Relaxed structures: ZnO

In ZnO, every Zn atom was replaced by Mg, Ni or Cd. Each began in the structure of ZnO, and the atoms and the lattice relaxed within its symmetry.

MgO (P42/mnm), relaxed in PBEsol (VASP):
{"group": "P4_2/mnm", "cell": {"a": 5.506, "c": 3.275}, "sites": [["Mg", "4g", 0.1795, 0.1795, 0.5], ["O", "4f", 0.1835, 0.8165, 0.5]]}

NiO (P42/mnm), unstable to distortion according to a learned potential, relaxed in PBEsol (VASP):
{"group": "P4_2/mnm", "cell": {"a": 5.528, "c": 2.831}, "sites": [["Ni", "4g", 0.147, 0.147, 0.5], ["O", "4f", 0.1959, 0.8041, 0.5]]}

CdO (P42/mnm), relaxed in PBEsol (VASP):
{"group": "P4_2/mnm", "cell": {"a": 6.118, "c": 3.64}, "sites": [["Cd", "4g", 0.1865, 0.1865, 0.5], ["O", "4f", 0.1779, 0.8221, 0.5]]}

MgO (P42/mnm), held on the lattice of ZnO, relaxed in PBEsol (VASP):
{"group": "P4_2/mnm", "cell": {"a": 5.528, "c": 3.249}, "sites": [["Mg", "4g", 0.1788, 0.1788, 0.5], ["O", "4f", 0.1826, 0.8174, 0.5]]}
